Relaxed structures: BP

The crystal structure of BP was changed from zinc blende to wurtzite, NiAs type, rocksalt or WC type. The composition was held, and the atoms and the lattice relaxed within each structure's symmetry.

BP (Fm-3m), relaxed in PBEsol (VASP):
{"group": "Fm-3m", "cell": {"a": 4.292}, "sites": [["B", "4a", 0, 0, 0], ["P", "4b", 0, 0, 0.5]]}

BP (P-6m2), unstable to distortion according to a learned potential, relaxed in PBEsol (VASP):
{"group": "P-6m2", "cell": {"a": 2.985, "c": 2.642}, "sites": [["B", "1a", 0, 0, 0], ["P", "1d", "1/3", "2/3", 0.5]]}
